Relaxed structures: ScAlN2

Films of ScAlN2 with (10-10) faces were cut to different thicknesses. Each has the bulk's composition, and bare surfaces. Indices refer to the conventional cell of the ordered crystal (R-3m). On the cubic axes of the simpler crystal in which Sc and Al aren't told apart, (10-10) is of the type {211}. The in-plane lattice was held at the bulk's, and all atoms relaxed.

The (10-10) surface of ScAlN2 (R-3m), 3.5 Å film, relaxed in PBE (VASP):
16
Lattice="3.0574 0 0 0 14.824 0 0 0 15.6478" pbc="T T F"
N 0 12.749 6.649
Sc 1.529 4.391 6.695
N 1.529 2.022 6.864
N 0 5.706 6.859
Al 1.529 11.674 6.914
Sc 1.529 14.678 6.941
N 1.529 9.795 7.283
Al 1.529 7.892 7.702
Al 0 1.991 7.946
N 0 0.088 8.365
Sc 0 10.028 8.707
Al 0 13.033 8.734
N 1.529 4.177 8.789
N 0 7.86 8.784
Sc 0 5.492 8.953
N 1.529 11.958 8.999

The (10-10) surface of ScAlN2 (R-3m), 4.4 Å film, relaxed in PBE (VASP):
20
Lattice="3.0574 0 0 0 14.824 0 0 0 16.5304" pbc="T T F"
N 1.529 7.74 6.285
Sc 1.529 5.65 6.405
Sc 0 9.136 6.353
N 1.529 10.764 6.748
Al 1.529 12.534 6.859
N 1.529 3.66 6.986
N 0 13.608 7.269
N 0 5.962 7.929
Al 0 3.98 8.006
Sc 1.529 0 8.265
Al 1.529 7.412 8.265
Al 0 10.844 8.524
N 0 8.862 8.601
N 0 1.216 9.262
N 1.529 11.164 9.545
Al 1.529 2.29 9.672
N 1.529 4.06 9.782
Sc 1.529 9.174 10.126
Sc 0 5.688 10.178
N 1.529 7.083 10.246

The (10-10) surface of ScAlN2 (R-3m), 5.3 Å film, relaxed in PBE (VASP):
24
Lattice="3.0574 0 0 0 14.824 0 0 0 17.413" pbc="T T F"
N 1.529 2.729 6.513
N 1.529 8.929 6.55
N 0 13.744 6.776
Sc 1.529 4.95 6.89
Sc 1.529 0.606 7.091
Al 1.529 12.796 7.217
N 0 6.184 7.327
Sc 0 9.933 7.263
Al 0 2.841 7.66
Al 1.529 7.574 7.736
N 1.529 11.426 8.397
N 0 1.18 8.529
N 1.529 3.761 8.884
N 0 8.339 9.017
Al 0 12.191 9.677
Al 1.529 2.1 9.753
Sc 1.529 9.832 10.15
N 1.529 13.581 10.086
Al 0 6.969 10.196
Sc 0 4.335 10.322
Sc 0 14.816 10.523
N 1.529 6.021 10.637
N 0 2.213 10.9
N 0 10.836 10.863
